Relaxed structures: LiZnSb

Films of LiZnSb with (11-20) faces were cut to different thicknesses. Each has the bulk's composition, and bare surfaces. Indices refer to the conventional cell of the ordered crystal (P63mc). The in-plane lattice was held at the bulk's, and all atoms relaxed.

The (11-20) surface of LiZnSb (P63mc), 4.3 Å film, relaxed in LDA (Quantum ESPRESSO):
12
Lattice="7.0092 0 0 0 7.4946 0 0 0 15.1642" pbc="T T F"
Sb 4.439 1.159 6.331
Sb 0.935 6.336 6.331
Li 5.542 3.597 6.588
Li 2.037 3.898 6.588
Zn 6.974 1.181 6.902
Zn 3.47 6.314 6.902
Zn 3.47 2.566 8.262
Zn 6.974 4.928 8.262
Li 2.037 0.151 8.577
Li 5.542 7.344 8.577
Sb 0.935 2.589 8.833
Sb 4.439 4.906 8.833

The (11-20) surface of LiZnSb (P63mc), 6.5 Å film, relaxed in LDA (Quantum ESPRESSO):
18
Lattice="7.0092 0 0 0 7.4946 0 0 0 17.3284" pbc="T T F"
Sb 4.311 1.426 6.259
Sb 0.807 6.068 6.259
Li 6.042 3.674 6.738
Li 2.537 3.821 6.738
Zn 6.803 0.896 6.752
Zn 3.298 6.599 6.752
Li 5.105 0.134 8.664
Zn 3.584 2.31 8.664
Sb 0.855 2.492 8.664
Sb 4.36 5.003 8.664
Zn 0.079 5.185 8.664
Li 1.601 7.36 8.664
Zn 6.803 0.896 10.576
Li 6.042 3.674 10.591
Li 2.537 3.821 10.591
Zn 3.298 6.599 10.576
Sb 4.311 1.426 11.07
Sb 0.807 6.068 11.07

The (11-20) surface of LiZnSb (P63mc), 8.7 Å film, relaxed in LDA (Quantum ESPRESSO):
24
Lattice="7.0092 0 0 0 7.4946 0 0 0 19.4926" pbc="T T F"
Sb 4.309 1.416 6.348
Sb 0.804 6.079 6.348
Li 6.054 3.71 6.639
Li 2.55 3.784 6.639
Zn 6.802 0.898 6.715
Zn 3.298 6.597 6.715
Sb 0.828 2.502 8.538
Sb 4.333 4.993 8.538
Zn 3.526 2.402 8.694
Zn 0.022 5.092 8.694
Li 5.381 0.055 8.763
Li 1.877 7.44 8.763
Li 1.877 3.693 10.73
Li 5.381 3.802 10.73
Zn 0.022 1.345 10.799
Zn 3.526 6.15 10.799
Sb 4.333 1.246 10.955
Sb 0.828 6.249 10.955
Zn 3.298 2.849 12.778
Zn 6.802 4.645 12.778
Li 2.55 0.037 12.854
Li 6.054 7.458 12.854
Sb 0.804 2.331 13.145
Sb 4.309 5.163 13.145
